Relaxed structures: GeBi2Se4

In GeBi2Se4, every Se atom was replaced by S or Te. Each began in the structure of GeBi2Se4, and the atoms and the lattice relaxed within its symmetry.

GeBi2Se4 (R-3m), relaxed in LDA (CP2K):
{"group": "R-3m", "cell": {"a": 3.874, "c": 39.275}, "sites": [["Bi", "6c", 0, 0, 0.1315], ["Ge", "3a", 0, 0, 0], ["Se", "6c", 0, 0, 0.2961], ["Se", "6c", 0, 0, 0.4199]]}

GeBi2S4 (R-3m), relaxed in LDA (CP2K) (doubtful: it relaxed to a cell whose proportions differ from the given one's by over 8%):
{"group": "R-3m", "cell": {"a": 3.615, "c": 39.521}, "sites": [["Bi", "6c", 0, 0, 0.1277], ["Ge", "3a", 0, 0, 0], ["S", "6c", 0, 0, 0.2992], ["S", "6c", 0, 0, 0.4172]]}

GeBi2Te4 (R-3m), relaxed in rev-vdW-DF2 (VASP):
{"group": "R-3m", "cell": {"a": 4.348, "c": 40.377}, "sites": [["Bi", "6c", 0, 0, 0.1373], ["Ge", "3a", 0, 0, 0], ["Te", "6c", 0, 0, 0.2936], ["Te", "6c", 0, 0, 0.4258]]}

GeBi2Te4 (R-3m), relaxed in LDA (CP2K):
{"group": "R-3m", "cell": {"a": 4.288, "c": 39.781}, "sites": [["Bi", "6c", 0, 0, 0.1376], ["Ge", "3a", 0, 0, 0], ["Te", "6c", 0, 0, 0.2938], ["Te", "6c", 0, 0, 0.426]]}

GeBi2S4 (R-3m), held on the lattice of GeBi2Se4, relaxed in rev-vdW-DF2 (VASP):
{"group": "R-3m", "cell": {"a": 3.94, "c": 40.12}, "sites": [["Bi", "6c", 0, 0, 0.1243], ["Ge", "3a", 0, 0, 0], ["S", "6c", 0, 0, 0.3002], ["S", "6c", 0, 0, 0.4186]]}

GeBi2S4 (R-3m), held on the lattice of GeBi2Se4, relaxed in LDA (CP2K):
{"group": "R-3m", "cell": {"a": 3.874, "c": 39.274}, "sites": [["Bi", "6c", 0, 0, 0.1222], ["Ge", "3a", 0, 0, 0], ["S", "6c", 0, 0, 0.2996], ["S", "6c", 0, 0, 0.4149]]}
